Trigonal Ga3Al2NP4 from first principles

The starting structure is that of GaP (F-43m), with 2/5 of the Ga replaced by Al and 1/5 of the P replaced by N in one ordered arrangement.

How was it computed?
Quantum ESPRESSO relaxed the cell in PBEsol, with GBRV 1.5 ultrasoft PBEsol pseudopotentials, cutoffs of 50 Ry for the orbitals and 400 Ry for the density, and Gaussian smearing of 0.02 eV. A copy was also relaxed with the machine-learned potential PET-OMat-S.

Computing times, on virtual CPUs of a shared server
Method | k-points | One run
PBEsol (Quantum ESPRESSO) | 7×7×7 | 2.7 min on 8 CPUs
PET-OMat-S | n/a | under 1 s on 1 CPU
One run is the wall time to compute the 10-atom cell from scratch, at fixed geometry with those k-points, plus any analysis of its bands, orbitals and charges, which differs between methods.

The formation energy's elemental references include orthorhombic P.

Where are the atoms?
{"space_group": "R3m (No. 160, hexagonal axes)", "abc_angstrom": [3.735, 3.735, 45.574], "angles": [90, 90, 120], "sites": [["N", "3a", 0, 0, 0.9509], ["Al", "3a", 0, 0, 0.9923], ["Al", "3a", 0, 0, 0.3966], ["P", "3a", 0, 0, 0.5548], ["P", "3a", 0, 0, 0.152], ["P", "3a", 0, 0, 0.7488], ["P", "3a", 0, 0, 0.345], ["Ga", "3a", 0, 0, 0.6063], ["Ga", "3a", 0, 0, 0.2033], ["Ga", "3a", 0, 0, 0.8001]]}

What does the calculation predict?
Formation energy (eV/atom): PBEsol gives −0.398, PET-OMat-S gives −0.418
Volume per atom (Å³): PBEsol gives 18.35, PET-OMat-S gives 18.95
Bulk modulus (GPa): PET-OMat-S gives 83
Highest TO phonon at Γ (cm⁻¹): PET-OMat-S gives 675

It has no band gap in PBEsol.

What is known of its stability?
At 0 K, PBEsol in the program VASP finds no imaginary vibration at the zone centre.